Relaxed structures: InGaO3

Films of InGaO3 were cut with (001) or (100) faces. Each has the bulk's composition, and bare surfaces. Indices refer to the conventional cell of the ordered crystal (C2/m). The in-plane lattice was held at the bulk's, and all atoms relaxed.

The (001) surface of InGaO3 (C2/m), 11.8 Å film, relaxed in PBEsol (Quantum ESPRESSO):
20
Lattice="3.2317 0 0 -1.6159 6.4959 0 0 0 23.9719" pbc="T T F"
O 0 1.642 6.567
O 0 5.549 7.263
Ga 0 0.116 7.548
In 0 3.405 7.516
O 1.616 3.274 8.781
O 0 0.544 9.384
Ga 1.616 3.94 10.482
O 0 4.83 10.618
In 1.616 0.493 10.727
O 1.616 2.498 11.668
O 0 0.308 12.304
In 0 2.314 13.245
O 0 4.472 13.353
Ga 1.616 5.362 13.49
O 1.616 2.262 14.588
O 1.616 6.028 15.191
Ga 1.616 2.69 16.424
In 0 5.897 16.456
O 0 3.753 16.708
O 1.616 1.164 17.405
